Orthorhombic BaSrMnO4 from first principles

The starting structure is that of Ba2CrO4 (Pna21), with Cr replaced by Mn, and the Ba on one of its sites replaced by Sr.

VASP relaxed the atoms and the lattice in PBE+U, with PBE PAW potentials (O, Mn_pv, Sr_sv, Ba_sv_GW), a 520 eV cutoff, Gaussian smearing of 0.05 eV, U = 3.9 eV on Mn d and 3×2×4 k-points along the computed cell's own vectors. r2SCAN was run once at that geometry, with no U, from the same starting spins. The spins are collinear and spin–orbit coupling is left out, so no moment has an orbital part. An atom's moment is the part within a sphere round it, so the atoms' moments needn't add up to the cell's. In a test, such moments on V to Ni lay typically 0.2 to 0.4 μB from measured ordered moments. In a test, a search of spin orders like the one below ended with antiparallel spins for three in four known antiferromagnets, and with parallel ones for seven in eight ferromagnets.

Computing times, on virtual CPUs of a shared server
Method | k-points | Work | Runs | Total CPU time
PBE+U (VASP) | 3×2×4 | 1 cell of 28 atoms, relaxed | 8 | 6.9 h
r2SCAN (VASP) | 3×2×4 | 1 cell of 28 atoms, fixed geometry | 1 | 86 min
A total includes any relaxation, mostly from another method's geometry, and further runs for band edges, spin states, other properties or references, whose cells and meshes can differ.

The PBE+U formation energy is against the pure elements, each relaxed by the same method but with no U on Mn. It includes the fitted corrections of Wang et al. (2021) that the Materials Project uses: −0.687 eV for each O and −1.668 eV for each Mn. In a test on known compounds, such values lay typically 0.05 eV per atom from measured enthalpies, and over 0.18 in one case of ten. It doesn't show whether the crystal is stable against other compounds.

The crystal is orthorhombic, Pna21 (No. 33), with a = 7.388 Å, b = 10.765 Å, c = 5.954 Å. These and the sites are of the conventional cell, and the computed one has 28 atoms.

Element | Site | Position | Spin moment in PBE+U (μB) | Spin moment in r2SCAN (μB)
O | 4a | 0.1871, 0.3552, 0.4880 | −0.02 | 0.04
O | 4a | 0.1951, 0.3673, 0.9869 | −0.01 | 0.04
O | 4a | 0.0269, 0.0811, 0.1821 | 0.00 | 0.06
O | 4a | 0.1758, 0.5741, 0.2783 | −0.01 | 0.04
Mn | 4a | 0.2900, 0.4238, 0.2453 | 2.90 | 2.65
Sr | 4a | 0.3607, 0.0505, 0.2187 | 0.01 | 0.01
Ba | 4a | 0.0000, 0.8018, 0.2590 | 0.00 | 0.00

Net spin moment of the 28-atom cell: PBE+U gives 12.00 μB, r2SCAN gives 12.01 μB
Formation energy: PBE+U gives −2.560 eV/atom
Volume: PBE+U gives 16.91 Å³ per atom

In PBE+U the state given has parallel spins, and a gap at the computed k-points. Its spins started with sizes of 5 μB on Mn. The crystal was first relaxed from a start with parallel spins, and two other patterns of signs were then tried at that geometry. The first state is the one given. The nearest other had antiparallel spins that cancel, and lay within 1 meV per atom of Mn of it, above or below. So small a difference leaves the true order open. The relaxation kept the symmetry of the atoms and their starting spins. Any distortions of under 0.02 Å were then averaged out.